RuCoNiGe6 (C2/c)

This crystal was modelled from RuCoNiSi6 (Imm2; itself made from CoSi2 by substitution) by replacing Si by Ge, then rearranging the Co and Ni atoms into a pattern of space group C2/c.

How was it computed?
Structure relaxed by PBEsol in our DFT code. Also run on that structure: LAK (VASP). Relaxed separately: the machine-learned potential MACE-MPA-0 and PBE (VASP).

Computing times, on virtual CPUs of a shared Intel Xeon (Granite Rapids) server
Method | k-points | One run
PBEsol (our DFT code) | 5×5×5 | 1.8 min on 4 CPUs
PBE (VASP) | 5×5×5 | not given
LAK (VASP) | 5×5×5 | not given
MACE-MPA-0 | n/a | under 1 s on 1 CPU
One run is the wall time to compute the 18-atom cell from scratch, at fixed geometry with those k-points, plus any analysis of its bands, orbitals and charges, which differs between methods.

The density of states is a broadened average over interpolated bands, and can be 20% or more from the value at the Fermi level itself. The properties listed below are for a state with no moment on Co or Ni. The k-mesh alone can make changes of about 3% in the density of states, so its trend here is hardly resolved.

Where are the atoms?
{"space_group": "C2/c (No. 15)", "abc_angstrom": [6.975, 12.131, 6.975], "angles": [90, 109.77, 90], "sites": [["Ge", "8f", 0.1169, 0.2468, 0.1331], ["Ge", "8f", 0.125, 0.0811, 0.6203], ["Ge", "8f", 0.3691, 0.079, 0.3774], ["Co", "4e", 0, 0.0779, 0.25], ["Ni", "4e", 0, 0.4171, 0.25], ["Ru", "4e", 0, 0.7477, 0.25]]}

What does the calculation predict?
Property | Method and value
Formation energy (eV/atom) | PBEsol gives −0.185, MACE-MPA-0 gives −0.154, PBE gives −0.133
Volume per atom (Å³) | PBEsol gives 15.43, MACE-MPA-0 gives 16.08, PBE gives 16.16
Bulk modulus (GPa) | MACE-MPA-0 gives 124
Density of states within 0.4 eV of E_F (states/eV per atom) | PBEsol gives 0.45, LAK gives 0.41, PBE gives 0.48

It has no band gap in PBEsol.

What is known of its stability?
At 0 K, MACE-MPA-0 finds no imaginary vibration at the zone centre.